Monoclinic Co2AlGaGe2 from first principles

This crystal was derived from CoGaGe (Pnma) by making a 2 + 2 superlattice of Ga and Al (010) planes (on the ordered crystal's own axes).

Structure relaxed by r2SCAN in the program VASP. Relaxed separately: PBEsol (VASP), the machine-learned potential PET-OMat-S and BEEF-vdW (VASP).

Computing times, on virtual CPUs of a shared Intel Xeon server
Method | k-points | One run
r2SCAN (VASP) | 6×5×4 | not given
r2SCAN (GPAW) | 6×5×4 | 17 min on 8 CPUs
PBEsol (VASP) | 6×5×4 | not given
BEEF-vdW (VASP) | 6×5×4 | not given
PET-OMat-S | n/a | under 1 s on 1 CPU
One run is the wall time to compute the 24-atom cell from scratch, at fixed geometry with those k-points, plus any analysis of its bands, orbitals and charges, which differs between methods.

The properties listed below are for a state with no moment on Co. BEEF-vdW is a GGA with nonlocal correlation for dispersion forces, fitted with surface chemistry in mind. The density of states is a broadened average over interpolated bands, and can be 20% or more from the value at the Fermi level itself.

The crystal is monoclinic, P21/c (No. 14), with a = 7.907 Å, b = 5.583 Å, c = 7.754 Å, β = 90.0°. Its sites are Co 4e (0.375, 0.991, 0.116), 4e (0.125, 0.494, 0.386); Al 4e (0.375, 0.230, 0.374); Ga 4e (0.125, 0.723, 0.124); Ge 4e (0.621, 0.247, 0.136), 4e (0.128, 0.246, 0.138).

At 0 K, PET-OMat-S finds no imaginary vibration in a supercell of 48 atoms.

Property | r2SCAN | PBEsol | PET-OMat-S | BEEF-vdW
Formation energy (eV/atom) | −0.178 | −0.306 | −0.257 | −0.188
Volume per atom (Å³) | 14.26 | 14.18 | 14.78 | 14.90
Bulk modulus (GPa) | n/a | n/a | 115 | n/a
Density of states within 0.4 eV of E_F (states/eV per atom) | 0.52 | 0.56 | n/a | 0.61

It has no band gap in r2SCAN, and the states at the Fermi level are mainly Co d.